Monoclinic BaFeInF7 from first principles

The starting structure is that of BaCuInF7 (C2/c), with Cu replaced by Fe.

VASP relaxed the atoms and the lattice in PBE+U, with PBE PAW potentials (F, Fe_pv, In_d, Ba_sv_GW), a 520 eV cutoff, Gaussian smearing of 0.05 eV, U = 5.3 eV on Fe d and 4×4×4 k-points along the computed cell's own vectors. r2SCAN was run once at that geometry, with no U, from the same starting spins. The spins are collinear and spin–orbit coupling is left out, so no moment has an orbital part. An atom's moment is the part within a sphere round it, so the atoms' moments needn't add up to the cell's. In a test, such moments on V to Ni lay typically 0.2 to 0.4 μB from measured ordered moments. In a test, a search of spin orders like the one below ended with antiparallel spins for three in four known antiferromagnets, and with parallel ones for seven in eight ferromagnets.

Computing times, on virtual CPUs of a shared Intel Xeon server
Method | k-points | Work | Runs | Total CPU time
PBE+U (VASP) | 4×4×4 | 1 cell of 20 atoms, relaxed | 3 | 3.8 h
r2SCAN (VASP) | 4×4×4 | 1 cell of 20 atoms, fixed geometry | 1 | 2 h
A total includes any relaxation, mostly from another method's geometry, and further runs for band edges, spin states, other properties or references, whose cells and meshes can differ.

The PBE+U formation energy is against the pure elements, each relaxed by the same method but with no U on Fe. It includes the fitted corrections of Wang et al. (2021) that the Materials Project uses: −0.462 eV for each F and −2.256 eV for each Fe. In a test on known compounds, such values lay typically 0.05 eV per atom from measured enthalpies, and over 0.18 in one case of ten. It doesn't show whether the crystal is stable against other compounds.

The crystal is monoclinic, C2/c (No. 15), with a = 9.845 Å, b = 9.858 Å, c = 7.877 Å, β = 128.2°. These and the sites are of the conventional cell, and the computed one has 20 atoms.

Element | Site | Position | Spin moment in PBE+U (μB) | Spin moment in r2SCAN (μB)
F | 8f | 0.2258, 0.1150, 0.1909 | 0.02 | 0.03
F | 4e | 0, 0.1134, 3/4 | 0.02 | 0.03
F | 8f | 0.1102, 0.3869, 0.0069 | 0.03 | 0.06
F | 8f | 0.1407, 0.1505, 0.4933 | 0.00 | 0.00
Fe | 4c | 1/4, 1/4, 0 | 3.77 | 3.69
In | 4a | 0, 0, 0 | 0.00 | 0.00
Ba | 4e | 0, 0.3885, 1/4 | 0.00 | 0.00

Net spin moment of the 20-atom cell: PBE+U gives 8.00 μB, r2SCAN gives 8.00 μB
Formation energy: PBE+U gives −3.175 eV/atom
Volume: PBE+U gives 15.03 Å³ per atom

In PBE+U the state given has parallel spins, and a gap at the computed k-points. Its spins started with sizes of 5 μB on Fe. The crystal was first relaxed from a start with parallel spins, and one other pattern of signs was then tried at that geometry. The first state is the one given. The other had antiparallel spins that cancel, and lay within 1 meV per atom of Fe of it, above or below. So small a difference leaves the true order open. The relaxation kept the symmetry of the atoms and their starting spins. Any distortions of under 0.02 Å were then averaged out.